KF3 (R-3m)

This crystal was built from CsF3 (R-3m) by replacing Cs by K.

HSE06: hybrid DFT (VASP), gave the structure
r2SCAN: meta-GGA DFT (VASP), relaxed for itself
PET-MAD-S 1.6: machine-learned potential, relaxed for itself
rSCAN: meta-GGA DFT (Quantum ESPRESSO), at the HSE06 geometry

Computing times, on virtual CPUs of a shared Intel Xeon server
Method | k-points | One run
HSE06 (VASP) | 6×6×6 | not given
r2SCAN (VASP) | 6×6×6 | not given
rSCAN (Quantum ESPRESSO) | 6×6×6 | 3.7 min on 1 CPU
TASK (VASP) | 6×6×6 | not given
DD-r2SCANH (VASP) | 4×4×4 | not given
PET-MAD-S 1.6 | n/a | under 1 s on 1 CPU
One run is the wall time to compute the 4-atom cell from scratch, at fixed geometry with those k-points, plus any analysis of its bands, orbitals and charges, which differs between methods. One run of DD-r2SCANH (VASP) leaves out the run for its permittivity. Semilocal runs correct the energies, forces and stresses of HSE06 (VASP) for a coarse k-mesh, and a single run's time leaves them out.

The crystal is trigonal (R-3m). Its primitive cell in extended XYZ format, in Å:
4
Lattice="2.4663 1.4239 2.917 -2.4663 1.4239 2.917 0 -2.8479 2.917" pbc="T T T"
F 0 0 4.376
F 0 0 2.688
F 0 0 6.063
K 0 0 0

At 0 K, PBEsol in the program VASP finds no imaginary vibration at the zone centre.

Property | Method and value
Band gap (eV) | HSE06 gives 4.59, r2SCAN gives 2.74, rSCAN gives 2.80
Formation energy (eV/atom) | HSE06 gives −1.339, r2SCAN gives −1.587, PET-MAD-S 1.6 gives −1.583
Volume per atom (Å³) | HSE06 gives 15.37, r2SCAN gives 14.39, PET-MAD-S 1.6 gives 14.71
Bulk modulus (GPa) | PET-MAD-S 1.6 gives 29
Shear modulus (GPa) | PET-MAD-S 1.6 gives 12
Debye temperature from elasticity (K) | PET-MAD-S 1.6 gives 283

In HSE06 the gap is nearly direct; the valence edge is mainly F p. The hybrid DD-r2SCANH in the program VASP disagrees on the band gap, giving 6.93 eV. TASK in the program GPAW has no result, as it didn't converge within the allowed steps. The Bethe-Salpeter method HSE06+BSE in the program VASP has no result, as its attraction between an electron and a hole came out nearly as large as the gap, or larger.